Relaxed structures from a DFT study of Zr on Nb's site in Nb2O5 (C2/c)

They can include metastable forms and reference structures, such as a clean host or a free molecule. Learned potentials proposed many of the starting structures, and made any amorphous part.

A periodic cell (Nb19O50Zr, charge -1), relaxed in r2SCAN:
70
Lattice="6.3972 -7.3394 0.0298 -7.8231 -2.4465 5.3619 -4.9713 -7.3394 -5.4214" pbc="T T T"
Nb -3.537 -11.069 -4.058
O -5.407 -6.972 -4.077
Zr -3.559 -6.163 -4.051
Nb -0.704 -13.511 -4.049
O -1.753 -15.041 -3.394
O -1.733 -10.148 -3.405
O 2.087 -11.912 -2.865
O -4.257 -9.509 -2.902
O -7.095 -10.049 -2.556
O -0.694 -12.509 -2.514
O -0.711 -7.606 -2.522
O -3.226 -11.872 -2.021
O 3.167 -9.414 -1.992
O -3.231 -6.982 -1.987
Nb -4.299 -13.462 -1.366
O -6.051 -12.635 -1.411
Nb -1.446 -10.995 -1.361
Nb -7.824 -8.508 -1.384
Nb -4.251 -8.524 -1.367
O -6.032 -7.789 -1.363
Nb 2.123 -10.943 -1.338
O 0.34 -10.225 -1.341
Nb -1.431 -6.066 -1.347
Nb 2.145 -6.068 -1.346
O 0.359 -5.345 -1.338
O -8.828 -11.888 -0.753
O -2.417 -14.299 -0.708
O -2.447 -9.426 -0.699
O 3.943 -6.978 -0.683
O -2.456 -4.527 -0.703
O -4.964 -14.924 -0.309
O -4.972 -10.062 -0.206
O 1.43 -7.635 -0.203
O -4.974 -5.162 -0.204
O 1.428 -2.743 -0.175
O -7.804 -14.407 0.15
O -7.802 -9.501 0.144
O -1.409 -11.943 0.194
O -1.417 -7.058 0.184
O -1.427 -2.176 0.171
O -10.297 -10.209 0.594
O -3.94 -12.581 0.677
O -3.947 -7.7 0.682
O 2.439 -5.261 0.687
O -3.944 -2.804 0.688
O -6.756 -11.778 1.292
Nb -4.98 -11.058 1.322
Nb -8.561 -11.043 1.307
Nb -2.141 -8.616 1.335
O -6.754 -6.884 1.325
Nb -8.544 -6.157 1.314
Nb -4.973 -6.152 1.326
O -0.361 -4.437 1.338
Nb -2.147 -3.715 1.348
O -0.355 -9.336 1.354
Nb 1.428 -8.589 1.351
O -3.164 -10.141 1.998
O -9.533 -7.68 1.989
O -3.161 -5.258 1.989
O -5.691 -9.51 2.486
O 0.713 -7.036 2.465
O -5.675 -4.632 2.507
O -8.523 -5.15 2.839
O -2.125 -7.614 2.861
O -4.649 -6.986 3.364
O -4.654 -2.085 3.366
Nb -2.848 -10.964 4.042
Nb -2.837 -6.079 4.037
Nb -5.671 -3.621 4.04
O -1.06 -10.234 4.057

A periodic cell (Nb19O50Zr, charge +1), relaxed in r2SCAN:
70
Lattice="6.3972 -7.3394 0.0298 -7.8231 -2.4465 5.3619 -4.9713 -7.3394 -5.4214" pbc="T T T"
Nb -0.77 -13.504 -4.056
Nb -3.533 -11.042 -4.069
O -5.488 -7.016 -4.073
Zr -3.649 -6.351 -4.142
O -1.783 -15.053 -3.373
O -1.721 -10.144 -3.402
O 2.854 -11.855 -2.951
O -4.254 -9.506 -2.907
O -0.765 -7.507 -2.621
O -0.683 -12.544 -2.504
O -7.109 -10.044 -2.536
O -3.177 -11.883 -2.001
O 3.161 -9.382 -1.964
O -3.254 -6.995 -2.012
O 0.441 -10.385 -1.516
O -6.076 -12.639 -1.409
Nb -1.472 -10.972 -1.436
Nb -7.832 -8.496 -1.383
Nb -4.276 -8.535 -1.358
O -6.043 -7.79 -1.354
Nb 2.101 -6.055 -1.354
O 0.303 -5.366 -1.381
Nb -4.345 -13.461 -1.297
Nb -1.47 -6.128 -1.283
Nb 2.222 -10.864 -1.143
O -8.841 -11.902 -0.758
O -2.405 -9.418 -0.72
O 3.913 -6.979 -0.687
O -2.448 -14.317 -0.633
O -2.43 -4.561 -0.604
O -5.002 -14.935 -0.302
O -4.954 -5.24 -0.292
O -4.952 -10.067 -0.201
O 1.404 -7.639 -0.204
O 1.42 -2.765 -0.204
O -7.784 -9.525 0.127
O -7.81 -14.412 0.169
O -1.353 -11.852 0.222
O -1.383 -7.09 0.234
O -1.451 -2.199 0.199
O -3.926 -12.538 0.635
O -10.282 -10.237 0.553
O -3.971 -2.819 0.644
O -3.934 -7.723 0.681
O 2.418 -5.265 0.678
Nb -8.481 -5.951 1.238
O -6.742 -11.812 1.304
Nb -8.521 -11.043 1.26
O -6.802 -6.89 1.312
Nb -4.982 -6.173 1.284
Nb -4.994 -11.029 1.351
O -0.356 -9.365 1.362
Nb -2.151 -8.653 1.362
Nb 1.368 -8.501 1.402
O -0.333 -4.463 1.392
Nb -2.097 -3.75 1.397
O -3.166 -10.159 2.027
O -3.189 -5.268 1.984
O -9.952 -7.41 2.156
O -5.69 -4.642 2.435
O -5.718 -9.501 2.472
O 0.688 -7.01 2.481
O -2.129 -7.636 2.877
O -8.523 -5.116 2.855
O -4.672 -6.994 3.354
O -4.662 -2.098 3.352
Nb -2.86 -6.116 4.032
Nb -5.655 -3.656 3.983
Nb -2.832 -10.942 4.097
O -1.036 -10.233 4.12

A periodic cell (Nb47O120Zr, charge -1), relaxed in r2SCAN:
168
Lattice="-12.7944 0 -0.0595 -3.5454 7.3394 -10.813 -3.5454 -7.3394 -10.813" pbc="T T T"
O -17.391 -0.43 -21.036
O -7.54 0.384 -20.277
O -10.285 -0.364 -19.621
O -12.8 0.269 -19.131
O -15.638 -0.28 -18.776
O -11.756 -2.092 -18.26
O -18.156 0.354 -18.251
Nb -9.952 -1.179 -17.594
Nb -6.38 -1.189 -17.572
O -8.166 -0.461 -17.568
Nb -16.35 1.27 -17.609
Nb -12.779 1.255 -17.597
O -14.562 1.987 -17.588
O -17.37 -2.09 -16.963
O -17.372 2.812 -16.958
O -10.971 0.359 -16.933
O -7.097 -2.734 -16.415
O -13.487 -0.287 -16.423
O -7.097 2.171 -16.408
O -9.947 -2.174 -16.063
O -16.342 0.276 -16.076
O -9.944 2.72 -16.048
O -12.464 -2.822 -15.569
O -12.464 2.081 -15.553
O -6.071 -0.369 -15.525
O -8.873 -4.445 -14.894
Nb -10.66 -3.716 -14.895
Nb -7.09 -3.717 -14.879
O -15.276 -1.999 -14.922
Nb -17.058 -1.268 -14.919
Nb -13.485 -1.288 -14.891
O -8.874 0.451 -14.886
Nb -10.664 1.173 -14.889
Nb -7.091 1.178 -14.879
O -15.276 2.9 -14.908
Nb -17.06 3.628 -14.913
Nb -13.489 3.63 -14.904
O -5.292 -2.809 -14.214
O -11.684 -0.366 -14.246
O -5.287 2.084 -14.206
O -11.674 4.518 -14.243
O -14.192 -4.594 -13.805
O -7.814 -2.173 -13.721
O -14.211 0.271 -13.745
O -7.807 2.723 -13.716
O -14.188 5.159 -13.736
O -17.052 -5.166 -13.393
O -10.644 -2.734 -13.363
O -17.054 -0.279 -13.386
O -10.646 2.156 -13.353
O -17.05 4.62 -13.382
O -13.166 -2.092 -12.865
O -13.17 2.796 -12.864
O -6.78 -4.532 -12.839
O -6.784 0.358 -12.833
O -6.777 5.257 -12.831
O -16.005 -2.863 -12.251
Nb -11.376 -6.067 -12.196
Nb -7.807 -6.07 -12.184
O -9.587 -5.343 -12.202
Nb -14.251 -3.689 -12.211
Nb -4.977 -3.622 -12.162
Nb -11.406 -1.206 -12.193
Nb -7.822 -1.183 -12.189
O -9.603 -0.469 -12.201
Nb -14.199 1.26 -12.215
Nb -4.978 1.259 -12.164
O -15.988 1.986 -12.218
Nb -11.365 3.699 -12.193
Nb -7.796 3.714 -12.184
O -9.581 4.434 -12.191
Nb -14.186 6.168 -12.201
Nb -4.971 6.165 -12.158
O -12.367 -4.52 -11.55
O -12.378 5.235 -11.565
O -6.008 -2.087 -11.513
O -12.401 0.359 -11.539
O -5.999 2.804 -11.514
O -14.908 -5.141 -11.153
O -14.921 4.59 -11.068
O -8.528 -2.725 -11.022
O -14.923 -0.278 -11.049
O -8.521 2.162 -11.027
O -8.526 7.06 -11.027
O -11.348 -7.058 -10.668
O -11.362 2.716 -10.656
O -4.968 -4.615 -10.633
O -11.357 -2.162 -10.648
O -4.974 0.275 -10.63
O -4.973 5.16 -10.637
O -7.515 -5.253 -10.156
O -13.886 -2.8 -10.169
O -13.889 2.079 -10.167
O -7.496 -0.366 -10.143
O -7.496 4.528 -10.14
Zr -14.932 -6.169 -9.503
Nb -5.689 -6.172 -9.468
O -10.305 -4.439 -9.489
Nb -12.095 -3.717 -9.496
Nb -8.521 -3.72 -9.492
O -3.907 -1.993 -9.468
Nb -14.911 -1.272 -9.521
Nb -5.695 -1.276 -9.472
O -10.3 0.448 -9.492
Nb -12.086 1.175 -9.499
Nb -8.517 1.177 -9.493
O -3.906 2.9 -9.462
Nb -14.911 3.626 -9.526
Nb -5.692 3.624 -9.469
O -10.308 5.349 -9.509
Nb -12.111 6.084 -9.505
Nb -8.53 6.073 -9.493
O -13.081 -5.242 -8.82
O -6.716 -2.812 -8.819
O -13.112 -0.361 -8.846
O -6.713 2.08 -8.823
O -13.108 4.519 -8.848
O -2.885 -4.568 -8.294
O -9.236 -2.17 -8.324
O -2.839 0.277 -8.297
O -9.235 2.723 -8.337
O -2.832 5.172 -8.302
O -12.079 -2.716 -7.965
O -12.079 2.162 -7.964
O -5.688 -5.17 -7.927
O -5.684 -0.282 -7.942
O -5.681 4.613 -7.938
O -14.602 -2.076 -7.47
O -14.603 2.804 -7.472
O -8.218 -4.539 -7.442
O -8.204 0.359 -7.448
Nb -6.401 -3.645 -6.776
Nb -2.84 -3.616 -6.76
Nb -12.795 -1.186 -6.801
Nb -9.223 -1.187 -6.792
O -11.011 -0.457 -6.794
Nb -6.402 1.259 -6.776
Nb -2.829 1.261 -6.765
O -4.616 1.987 -6.771
Nb -12.8 3.71 -6.808
Nb -9.23 3.706 -6.8
O -11.015 4.434 -6.801
O -4.627 -2.888 -6.749
O -13.821 0.36 -6.151
O -7.428 -2.092 -6.126
O -7.423 2.804 -6.133
O -9.942 2.15 -5.655
O -9.951 -2.727 -5.627
O -3.547 -0.28 -5.6
O -12.793 -2.168 -5.264
O -12.793 2.721 -5.274
O -6.393 0.272 -5.245
O -2.52 -2.803 -4.698
O -8.916 -0.365 -4.749
O -2.521 2.08 -4.718
O -5.328 -1.993 -4.068
Nb -7.12 -1.272 -4.078
Nb -3.547 -1.262 -4.062
O -11.727 0.451 -4.105
Nb -13.512 1.179 -4.108
Nb -9.943 1.187 -4.106
O -1.738 -0.36 -3.39
O -8.13 2.078 -3.441
O -4.263 0.279 -2.907
O -7.105 -0.281 -2.551
O -9.625 0.364 -2.066
O -12.431 -0.455 -1.398
O -2.462 0.36 -0.706

A periodic cell (Nb47O120Zr, charge +1), relaxed in r2SCAN:
168
Lattice="-12.7944 0 -0.0595 -3.5454 7.3394 -10.813 -3.5454 -7.3394 -10.813" pbc="T T T"
O -7.618 0.353 -20.265
O -10.314 -0.371 -19.613
O -12.814 0.266 -19.131
O -15.686 -0.16 -18.87
O -11.759 -2.093 -18.256
O -18.175 0.352 -18.26
Nb -9.958 -1.189 -17.584
Nb -6.389 -1.204 -17.561
O -8.17 -0.476 -17.559
Nb -12.802 1.244 -17.598
O -14.596 1.969 -17.615
Nb -16.371 1.213 -17.541
O -17.364 -2.08 -16.95
O -10.975 0.36 -16.936
O -17.318 2.801 -16.862
O -7.047 2.127 -16.487
O -7.096 -2.741 -16.405
O -13.492 -0.278 -16.413
O -9.92 2.74 -16.06
O -9.951 -2.171 -16.045
O -16.304 0.253 -16.021
O -12.469 -2.814 -15.557
O -12.44 2.082 -15.569
O -6.054 -0.367 -15.514
O -8.885 -4.451 -14.88
Nb -10.669 -3.708 -14.883
Nb -7.11 -3.724 -14.866
O -15.284 -2.017 -14.905
Nb -17.077 -1.305 -14.882
Nb -13.508 -1.295 -14.882
O -8.856 0.468 -14.909
Nb -10.644 1.181 -14.913
Nb -7.07 1.195 -14.906
O -15.219 2.881 -14.875
Nb -16.97 3.615 -14.875
Nb -13.431 3.641 -14.92
O -11.655 4.53 -14.253
O -5.306 -2.83 -14.191
O -11.675 -0.361 -14.24
O -5.272 2.106 -14.208
O -14.184 -4.596 -13.781
O -7.784 2.74 -13.756
O -14.188 5.168 -13.78
O -7.817 -2.172 -13.711
O -14.203 0.274 -13.735
O -17.059 -5.169 -13.363
O -17.061 -0.29 -13.369
O -10.635 2.162 -13.374
O -17.027 4.651 -13.372
O -10.647 -2.733 -13.341
O -13.158 -2.091 -12.859
O -13.151 2.813 -12.87
O -6.794 -4.534 -12.818
O -6.787 0.366 -12.847
O -6.763 5.262 -12.847
Nb -11.411 -1.136 -12.273
Nb -11.395 -6.056 -12.189
Nb -7.836 -6.057 -12.172
O -9.605 -5.325 -12.193
Nb -14.276 -3.692 -12.185
O -16.02 -2.864 -12.25
Nb -7.815 -1.168 -12.188
O -9.609 -0.452 -12.223
Nb -14.205 1.297 -12.227
Nb -4.982 1.259 -12.163
O -15.997 2.006 -12.235
Nb -11.341 3.698 -12.201
Nb -7.78 3.709 -12.204
O -9.562 4.441 -12.207
Nb -14.178 6.143 -12.235
Nb -4.96 6.182 -12.151
Nb -4.989 -3.63 -12.137
O -12.401 0.376 -11.553
O -12.365 5.241 -11.565
O -12.393 -4.526 -11.478
O -6.022 -2.089 -11.512
O -5.997 2.809 -11.518
O -14.938 -5.145 -11.129
O -14.908 4.586 -11.084
O -8.555 -2.712 -11.011
O -14.939 -0.231 -11.049
O -8.515 2.165 -11.046
O -8.534 7.061 -11.028
O -11.336 -7.069 -10.681
O -11.345 2.727 -10.661
O -4.968 -4.612 -10.597
O -11.322 -2.06 -10.626
O -4.979 0.279 -10.626
O -4.98 5.17 -10.64
O -13.829 6.898 -10.253
O -7.55 -5.249 -10.156
O -13.889 -2.729 -10.206
O -13.879 2.099 -10.171
O -7.493 4.53 -10.151
O -7.498 -0.36 -10.145
Zr -15.021 -6.338 -9.591
Nb -12.049 -3.483 -9.584
Nb -5.765 -6.164 -9.476
O -10.367 -4.424 -9.475
Nb -8.556 -3.698 -9.482
O -3.901 -1.982 -9.473
Nb -5.699 -1.268 -9.469
Nb -14.931 -1.206 -9.519
O -10.297 0.467 -9.492
Nb -12.081 1.198 -9.492
Nb -8.514 1.194 -9.502
O -3.897 2.913 -9.464
Nb -14.907 3.639 -9.529
Nb -5.687 3.629 -9.472
O -10.304 5.33 -9.489
Nb -12.082 6.065 -9.527
Nb -8.521 6.062 -9.497
O -6.727 -2.819 -8.835
O -13.108 -0.334 -8.831
O -6.706 2.085 -8.824
O -13.101 4.544 -8.841
O -13.504 -4.953 -8.651
O -14.898 -4.517 -8.413
O -9.243 -2.159 -8.321
O -2.845 0.312 -8.293
O -9.23 2.731 -8.338
O -2.827 5.194 -8.314
O -12.083 -2.665 -7.955
O -12.071 2.181 -7.957
O -5.686 -5.196 -7.928
O -5.682 -0.288 -7.933
O -5.685 4.616 -7.939
O -8.195 0.369 -7.451
O -14.598 2.825 -7.468
O -8.201 -4.542 -7.436
O -14.604 -2.017 -7.435
O -4.522 -3.035 -6.907
Nb -6.413 -3.653 -6.799
Nb -9.202 -1.166 -6.786
Nb -12.771 -1.136 -6.769
O -10.987 -0.429 -6.772
Nb -6.401 1.274 -6.779
Nb -2.825 1.297 -6.753
O -4.612 2.001 -6.761
Nb -12.791 3.722 -6.794
Nb -9.231 3.708 -6.797
O -11.014 4.458 -6.796
Nb -2.73 -3.513 -6.574
O -7.39 -2.086 -6.148
O -13.815 0.389 -6.139
O -7.426 2.808 -6.124
O -9.923 -2.729 -5.648
O -3.534 -0.28 -5.598
O -9.947 2.157 -5.647
O -12.79 -2.16 -5.251
O -12.79 2.738 -5.256
O -6.384 0.285 -5.247
O -2.513 -2.808 -4.747
O -8.899 -0.361 -4.748
O -2.526 2.082 -4.705
O -5.306 -1.989 -4.109
Nb -7.104 -1.244 -4.079
O -11.726 0.456 -4.088
Nb -13.503 1.202 -4.094
Nb -9.943 1.196 -4.099
Nb -3.565 -1.188 -4.022
O -1.731 -0.351 -3.386
O -8.136 2.082 -3.424
O -4.294 0.304 -2.925
O -7.087 -0.272 -2.547
O -9.617 0.359 -2.063
O -12.41 -0.436 -1.34
O -2.484 0.367 -0.718

A periodic cell (Nb19O50Zr, charge +1), relaxed in HSE06:
70
Lattice="6.3972 -7.3394 0.0298 -7.8231 -2.4465 5.3619 -4.9713 -7.3394 -5.4214" pbc="T T T"
Nb -0.797 -13.502 -4.073
O -5.499 -6.916 -4.086
Zr -3.634 -6.34 -4.118
Nb -3.516 -11.038 -4.048
O -1.785 -15.027 -3.367
O -1.706 -10.113 -3.39
O 2.876 -11.892 -2.917
O -4.22 -9.516 -2.843
O -0.807 -7.487 -2.686
O -0.725 -12.516 -2.583
O -7.149 -10.033 -2.619
O -3.163 -11.887 -1.995
O 3.158 -9.417 -1.968
O -3.262 -7.03 -1.993
Nb -1.496 -10.982 -1.458
O 0.465 -10.475 -1.491
O -6.074 -12.737 -1.4
Nb -7.842 -8.507 -1.401
O -6.044 -7.892 -1.37
O 0.308 -5.467 -1.373
Nb -4.342 -13.488 -1.274
Nb -4.265 -8.547 -1.342
Nb -1.48 -6.128 -1.3
Nb 2.118 -6.068 -1.342
Nb 2.23 -10.854 -1.124
O -8.834 -11.928 -0.751
O -2.4 -9.458 -0.718
O 3.917 -7.013 -0.681
O -2.423 -14.345 -0.628
O -2.425 -4.58 -0.599
O -4.953 -14.924 -0.274
O -4.918 -5.225 -0.205
O -4.929 -10.048 -0.133
O 1.431 -7.614 -0.119
O 1.457 -2.755 -0.124
O -7.85 -14.426 0.095
O -7.829 -9.537 0.056
O -1.472 -2.206 0.128
O -1.381 -11.868 0.16
O -1.434 -7.099 0.164
O -10.281 -10.235 0.538
O -3.934 -12.518 0.631
O -3.978 -2.799 0.612
O -3.944 -7.702 0.679
O 2.413 -5.237 0.676
Nb -8.476 -5.928 1.203
O -6.744 -11.691 1.309
Nb -8.543 -11.026 1.251
O -6.787 -6.783 1.312
Nb -4.955 -6.163 1.31
Nb -4.978 -11.025 1.359
O -0.366 -9.256 1.365
Nb -2.173 -8.637 1.353
Nb 1.372 -8.491 1.427
O -0.331 -4.37 1.398
Nb -2.101 -3.746 1.37
O -3.163 -10.128 2.028
O -3.172 -5.242 1.989
O -9.973 -7.402 2.178
O -5.678 -9.523 2.543
O 0.727 -7.026 2.544
O -5.647 -4.661 2.514
O -2.168 -7.622 2.816
O -8.554 -5.096 2.773
O -4.673 -2.125 3.344
O -4.679 -7.027 3.358
Nb -2.875 -6.117 4.022
Nb -5.638 -3.662 4.003
Nb -2.844 -10.95 4.076
O -7.436 -2.995 4.078

A periodic cell (Nb19O50Zr, charge -1), relaxed in HSE06:
70
Lattice="6.3972 -7.3394 0.0298 -7.8231 -2.4465 5.3619 -4.9713 -7.3394 -5.4214" pbc="T T T"
Nb -0.731 -13.503 -4.063
O -5.433 -6.867 -4.08
Nb -3.529 -11.058 -4.044
Zr -3.543 -6.159 -4.038
O -1.753 -15.021 -3.388
O -1.73 -10.121 -3.403
O 2.122 -11.92 -2.793
O -4.221 -9.517 -2.834
O -0.738 -12.49 -2.581
O -7.131 -10.039 -2.623
O -0.752 -7.593 -2.594
O -3.227 -11.891 -2.025
O 3.161 -9.438 -1.995
O -3.233 -7.013 -1.985
Nb -4.29 -13.475 -1.351
O -6.057 -12.74 -1.414
Nb -1.465 -11.003 -1.377
Nb -7.833 -8.519 -1.396
O -6.03 -7.896 -1.365
Nb -1.441 -6.075 -1.357
Nb 2.132 -10.946 -1.319
O 0.339 -10.329 -1.34
Nb -4.237 -8.535 -1.346
Nb 2.158 -6.079 -1.333
O 0.36 -5.453 -1.339
O -2.404 -14.332 -0.7
O -8.821 -11.919 -0.75
O -2.443 -9.45 -0.692
O 3.944 -7.006 -0.679
O -2.447 -4.557 -0.699
O -4.921 -14.895 -0.266
O -4.933 -10.047 -0.134
O 1.463 -7.621 -0.133
O -4.939 -5.148 -0.136
O 1.461 -2.731 -0.108
O -7.844 -14.422 0.08
O -1.445 -11.954 0.124
O -7.834 -9.519 0.075
O -1.45 -7.071 0.119
O -1.464 -2.187 0.103
O -10.282 -10.205 0.576
O -3.944 -12.554 0.677
O -3.95 -7.671 0.679
O 2.423 -5.231 0.679
O -3.95 -2.776 0.685
O -6.749 -11.675 1.298
Nb -4.966 -11.05 1.34
Nb -8.573 -11.042 1.291
Nb -2.154 -8.606 1.322
O -6.75 -6.776 1.323
Nb -8.552 -6.142 1.302
Nb -4.958 -6.143 1.341
O -0.362 -4.33 1.34
Nb -2.161 -3.706 1.332
O -0.357 -9.229 1.356
Nb 1.441 -8.579 1.369
O -3.154 -10.112 2.004
O -9.51 -7.644 1.996
O -3.155 -5.229 1.99
O 0.749 -7.052 2.532
O -5.656 -9.525 2.552
O -5.636 -4.649 2.571
O -2.163 -7.6 2.796
O -8.557 -5.129 2.774
O -4.658 -7.016 3.359
O -4.659 -2.115 3.364
Nb -2.861 -10.97 4.027
Nb -2.853 -6.089 4.021
O -1.057 -10.341 4.06
Nb -5.654 -3.633 4.051

A periodic cell (Nb19O50Zr, net moment 1 μB), relaxed in HSE06:
70
Lattice="6.3972 -7.3394 0.0298 -7.8231 -2.4465 5.3619 -4.9713 -7.3394 -5.4214" pbc="T T T"
Nb -0.746 -13.494 -4.055
Nb -3.523 -11.024 -4.076
O -5.424 -6.848 -4.094
Zr -3.538 -6.259 -3.901
O -1.756 -15.008 -3.381
O -1.73 -10.113 -3.402
O 2.121 -11.915 -2.811
O -4.222 -9.493 -2.837
O -0.749 -12.48 -2.575
O -7.145 -10.043 -2.606
O -0.759 -7.585 -2.592
O -3.226 -11.846 -2.051
O 3.171 -9.441 -1.995
O -3.242 -7.019 -1.954
Nb -4.221 -13.368 -1.44
O -6.031 -12.811 -1.362
Nb -1.414 -10.966 -1.372
Nb -7.826 -8.557 -1.418
O -6.051 -7.89 -1.365
Nb 2.162 -10.96 -1.322
O 0.367 -10.309 -1.321
Nb -4.253 -8.566 -1.316
Nb -1.404 -6.071 -1.34
Nb 2.17 -6.085 -1.334
O 0.375 -5.435 -1.324
O -2.562 -14.389 -0.691
O -8.82 -11.915 -0.75
O -2.445 -9.451 -0.692
O 3.946 -6.998 -0.671
O -2.439 -4.552 -0.689
O -4.823 -14.948 -0.289
O -4.945 -10.061 -0.139
O 1.468 -7.613 -0.136
O -4.931 -5.152 -0.145
O 1.454 -2.717 -0.138
O -7.837 -14.421 0.09
O -1.465 -11.985 0.084
O -7.837 -9.522 0.069
O -1.445 -7.07 0.13
O -1.46 -2.181 0.109
O -10.285 -10.201 0.576
O -3.951 -12.553 0.673
O -3.954 -7.676 0.689
O 2.434 -5.21 0.684
O -3.943 -2.77 0.684
O -6.75 -11.676 1.309
Nb -8.562 -11.041 1.291
O -0.358 -9.229 1.348
Nb -2.159 -8.6 1.336
O -6.769 -6.771 1.296
Nb -8.58 -6.141 1.314
Nb -4.975 -6.144 1.335
Nb -2.161 -3.713 1.327
Nb -4.964 -11.059 1.351
Nb 1.433 -8.588 1.357
O -0.356 -4.316 1.362
O -3.158 -10.114 2.004
O -9.525 -7.649 2.021
O -3.143 -5.226 1.988
O -5.656 -9.522 2.549
O 0.745 -7.01 2.497
O -5.636 -4.648 2.556
O -2.159 -7.606 2.813
O -8.554 -5.132 2.778
O -4.673 -2.11 3.339
O -4.652 -7.01 3.36
Nb -2.858 -10.962 4.035
O -1.056 -10.333 4.049
Nb -2.869 -6.099 4.028
Nb -5.657 -3.621 4.03

A periodic cell (Nb19O50Zr, charge +1), relaxed in DD-RSH-CAM:
70
Lattice="6.3972 -7.3394 0.0298 -7.8231 -2.4465 5.3619 -4.9713 -7.3394 -5.4214" pbc="T T T"
Nb -0.803 -13.499 -4.082
O -5.495 -6.867 -4.087
Zr -3.622 -6.333 -4.105
Nb -3.512 -11.033 -4.041
O -1.784 -15.016 -3.36
O -1.703 -10.099 -3.383
O 2.885 -11.903 -2.906
O -4.205 -9.524 -2.824
O -0.828 -7.473 -2.712
O -0.746 -12.501 -2.611
O -7.166 -10.026 -2.645
O -3.159 -11.889 -1.999
O 3.159 -9.431 -1.975
O -3.268 -7.042 -1.992
Nb -1.5 -10.986 -1.471
O 0.47 -10.507 -1.484
O -6.075 -12.778 -1.395
Nb -7.845 -8.515 -1.411
O -6.045 -7.932 -1.376
O 0.309 -5.509 -1.369
Nb -4.34 -13.497 -1.261
Nb -4.262 -8.558 -1.334
Nb -1.485 -6.135 -1.31
Nb 2.123 -6.078 -1.333
Nb 2.231 -10.857 -1.118
O -8.833 -11.937 -0.745
O -2.401 -9.471 -0.715
O 3.92 -7.027 -0.674
O -2.414 -14.354 -0.623
O -2.424 -4.588 -0.594
O -4.93 -14.92 -0.253
O -4.9 -5.216 -0.179
O -4.916 -10.039 -0.109
O 1.446 -7.601 -0.089
O 1.472 -2.748 -0.101
O -7.846 -9.545 0.032
O -7.87 -14.435 0.071
O -1.394 -11.872 0.139
O -1.454 -7.108 0.139
O -1.482 -2.214 0.107
O -10.282 -10.232 0.527
O -3.937 -12.512 0.627
O -3.977 -2.789 0.599
O -3.946 -7.694 0.673
O 2.413 -5.227 0.673
Nb -8.549 -11.016 1.241
Nb -8.473 -5.915 1.187
O -6.745 -11.646 1.31
Nb -2.182 -8.629 1.347
O -6.78 -6.74 1.308
Nb -4.947 -6.155 1.32
Nb -4.974 -11.019 1.368
O -0.371 -9.213 1.368
Nb 1.373 -8.484 1.441
O -0.33 -4.337 1.401
Nb -2.1 -3.741 1.36
O -3.163 -10.117 2.032
O -3.167 -5.232 1.994
O -9.974 -7.406 2.192
O -5.629 -4.671 2.538
O -5.662 -9.535 2.567
O 0.744 -7.034 2.57
O -8.568 -5.088 2.747
O -2.185 -7.614 2.797
O -4.677 -2.135 3.337
O -4.683 -7.039 3.355
Nb -2.883 -6.123 4.015
Nb -5.635 -3.668 4.012
Nb -2.848 -10.96 4.065
O -7.438 -3.034 4.074

A periodic cell (Nb19O50Zr, charge -1), relaxed in DD-RSH-CAM:
70
Lattice="6.3972 -7.3394 0.0298 -7.8231 -2.4465 5.3619 -4.9713 -7.3394 -5.4214" pbc="T T T"
Nb -0.739 -13.496 -4.07
O -5.437 -6.825 -4.081
Nb -3.524 -11.051 -4.036
Zr -3.536 -6.154 -4.03
O -1.751 -15.012 -3.383
O -1.728 -10.109 -3.399
O 2.139 -11.93 -2.768
O -4.206 -9.524 -2.812
O -0.756 -12.48 -2.604
O -7.147 -10.032 -2.645
O -0.77 -7.585 -2.619
O -3.228 -11.899 -2.03
O 3.159 -9.448 -2
O -3.235 -7.025 -1.989
O -6.059 -12.78 -1.414
Nb -1.47 -11.009 -1.386
Nb -7.838 -8.526 -1.404
O -6.03 -7.935 -1.367
Nb -1.446 -6.082 -1.365
Nb -4.286 -13.481 -1.342
Nb 2.137 -10.953 -1.311
O 0.34 -10.367 -1.339
Nb -4.232 -8.543 -1.337
Nb 2.163 -6.087 -1.325
O 0.36 -5.493 -1.34
O -2.399 -14.344 -0.694
O -8.819 -11.931 -0.745
O -2.441 -9.46 -0.686
O 3.945 -7.017 -0.674
O -2.443 -4.568 -0.694
O -4.902 -14.885 -0.244
O -4.917 -10.038 -0.111
O 1.478 -7.613 -0.109
O -4.924 -5.139 -0.114
O 1.476 -2.723 -0.087
O -7.863 -14.43 0.057
O -1.462 -11.962 0.101
O -7.848 -9.528 0.052
O -1.464 -7.079 0.097
O -1.479 -2.194 0.082
O -10.28 -10.199 0.567
O -3.946 -12.543 0.673
O -3.952 -7.659 0.674
O 2.418 -5.219 0.674
O -3.952 -2.765 0.68
O -6.747 -11.637 1.299
Nb -8.577 -11.037 1.281
Nb -4.959 -11.043 1.348
Nb -2.16 -8.598 1.314
O -6.749 -6.736 1.323
Nb -8.556 -6.134 1.295
Nb -4.953 -6.135 1.349
O -0.362 -4.291 1.342
Nb -2.167 -3.699 1.324
O -0.358 -9.19 1.355
Nb 1.446 -8.573 1.379
O -3.151 -10.1 2.01
O -9.505 -7.63 2.002
O -3.152 -5.217 1.995
O -5.641 -9.533 2.574
O 0.765 -7.062 2.556
O -5.619 -4.657 2.591
O -2.179 -7.592 2.775
O -8.573 -5.119 2.753
O -4.663 -7.028 3.354
O -4.662 -2.127 3.359
Nb -2.867 -10.977 4.019
Nb -2.86 -6.096 4.012
O -7.454 -3.041 4.032
Nb -5.648 -3.641 4.059
